Y2FeAlO6 (Fm-3m)

Y2FeAlO6 was built from La2FeAlO6 (Fm-3m; itself made from LaAlO3 by substitution) by replacing La by Y.

How was it computed?
Structure relaxed by PBE in the program VASP. Relaxed separately: the machine-learned potential PET-OMat-S.

Computing times, on virtual CPUs of a shared server
Method | k-points | One run
PBE (VASP) | 7×7×7 | 2.2 min on 1 CPU
TPSS (VASP) | 7×7×7 | 4.8 min on 1 CPU
PET-OMat-S | n/a | under 1 s on 1 CPU
One run is the wall time to compute the 10-atom cell from scratch, at fixed geometry with those k-points, plus any analysis of its bands, orbitals and charges, which differs between methods.

A machine-learned potential finds that this structure, once disturbed, distorts and gains at least 151 meV per atom. The density of states is a broadened average over interpolated bands, and can be 20% or more from the value at the Fermi level itself. PBE often misses the gap of magnetic compounds like this one. Bulk Y2FeAlO6 was computed with parallel spins. At its relaxed geometry under PBE, one antiparallel start ends about 75 meV per magnetic atom higher, and no other order was tried.

Where are the atoms?
The crystal is cubic (Fm-3m). Its primitive cell in JSON:
{"lattice_angstrom": [[0.0, 3.7236, 3.7236], [3.7236, 0.0, 3.7236], [3.7236, 3.7236, 0.0]], "species": ["O", "O", "O", "O", "O", "O", "Al", "Fe", "Y", "Y"], "fractional": [[0.2481, 0.7519, 0.2481], [0.2481, 0.2481, 0.7519], [0.7519, 0.2481, 0.2481], [0.7519, 0.2481, 0.7519], [0.7519, 0.7519, 0.2481], [0.2481, 0.7519, 0.7519], [0.0, 0.0, 0.0], [0.5, 0.5, 0.5], [0.25, 0.25, 0.25], [0.75, 0.75, 0.75]]}

What is known of its stability?
At 0 K, PET-OMat-S finds it unstable, with imaginary vibration at the zone centre (down to 303i cm⁻¹).

What does the calculation predict?
Method | Formation energy (eV/atom) | Spin moment per atom (μB) | Volume per atom (Å³) | Density of states at E_F (states/eV per atom)
PBE | −2.671 | 0.10 | 10.33 | 0.40
PET-OMat-S | n/a | n/a | 10.49 | n/a

It has no band gap in PBE, and the states at the Fermi level are mainly Fe d.